Relaxed structures: Al6N3P2As

Superlattices of Al6N3P2As and Ga6N3P2As were built with (010) interfaces. Each has n planes of Al and then n of Ga, and n was varied. Indices refer to the conventional cell of the ordered crystal (Pm). Each stands free: its atoms and lattice relaxed, so the two kinds of layer share one in-plane lattice. The two pure crystals are given unstrained, in the same structure.

Al6N3P2As (Pm), relaxed in PBEsol (VASP):
{"group": "Pm", "cell": {"a": 6.09, "b": 3.466, "c": 8.46, "beta": 91.77}, "sites": [["Al", "1a", 0.04, 0, 0.053], ["Al", "1a", 0.3701, 0, 0.6387], ["Al", "1a", 0.6293, 0, 0.3288], ["Al", "1b", 0.2152, 0.5, 0.3342], ["Al", "1b", 0.4328, 0.5, 0.9601], ["Al", "1b", 0.7855, 0.5, 0.6905], ["As", "1a", 0.0292, 0, 0.7709], ["N", "1a", 0.3428, 0, 0.4117], ["N", "1b", 0.1797, 0.5, 0.1075], ["N", "1b", 0.4807, 0.5, 0.7264], ["P", "1a", 0.6488, 0, 0.0584], ["P", "1b", 0.846, 0.5, 0.4199]]}

Al3Ga3N3P2As (Pm), 1 + 1 superlattice, relaxed in PBEsol (VASP):
{"group": "Pm", "cell": {"a": 6.115, "b": 3.515, "c": 8.513, "beta": 91.27}, "sites": [["Al", "1b", 0.2231, 0.5, 0.3121], ["Al", "1b", 0.5508, 0.5, 0.0344], ["Al", "1b", 0.7845, 0.5, 0.6688], ["As", "1a", 0.9867, 0, 0.2328], ["Ga", "1a", 0.3644, 0, 0.6699], ["Ga", "1a", 0.6466, 0, 0.3598], ["Ga", "1a", 0.9561, 0, 0.9547], ["N", "1a", 0.6665, 0, 0.5921], ["N", "1b", 0.5216, 0.5, 0.2644], ["N", "1b", 0.8021, 0.5, 0.8938], ["P", "1a", 0.3406, 0, 0.9373], ["P", "1b", 0.1569, 0.5, 0.5799]]}

Al3Ga3N3P2As (P1), 2 + 2 superlattice, relaxed in PBEsol (VASP):
24
Lattice="-0.1632 6.1249 0.0015 -0.0005 0.0018 7.0094 8.5275 0.0369 -0.0006" pbc="T T T"
Ga 0.367 0.238 0.011
Ga 5.409 2.212 0.009
Ga 2.823 1.277 1.745
N 0.851 1.121 1.785
Ga 8.175 2.852 1.774
N 6.119 2.955 1.791
Ga 5.714 4.871 1.778
P 3.416 5.152 1.764
As 6.555 0.165 3.531
Al 0.406 0.285 3.502
Al 5.407 2.26 3.505
Al 2.728 3.847 3.523
P 0.443 4.036 3.545
N 3.488 2.119 3.555
N 0.871 1.162 5.216
Al 8.139 2.735 5.234
N 6.174 2.959 5.209
Al 5.742 4.793 5.235
P 3.444 5.193 5.24
Al 2.796 1.328 5.258
As 6.534 0.119 6.986
N 3.441 2.087 6.97
Ga 2.702 3.91 6.988
P 0.416 4.002 6.974

Ga6N3P2As (Pm), relaxed in PBEsol (VASP):
{"group": "Pm", "cell": {"a": 6.155, "b": 3.537, "c": 8.593, "beta": 90.95}, "sites": [["As", "1a", 0.0131, 0, 0.7663], ["Ga", "1a", 0.0417, 0, 0.0417], ["Ga", "1a", 0.3567, 0, 0.643], ["Ga", "1a", 0.633, 0, 0.3312], ["Ga", "1b", 0.2062, 0.5, 0.3335], ["Ga", "1b", 0.4607, 0.5, 0.9686], ["Ga", "1b", 0.7867, 0.5, 0.6841], ["N", "1a", 0.3393, 0, 0.4133], ["N", "1b", 0.1873, 0.5, 0.1023], ["N", "1b", 0.4784, 0.5, 0.7321], ["P", "1a", 0.6585, 0, 0.0661], ["P", "1b", 0.8384, 0.5, 0.4177]]}
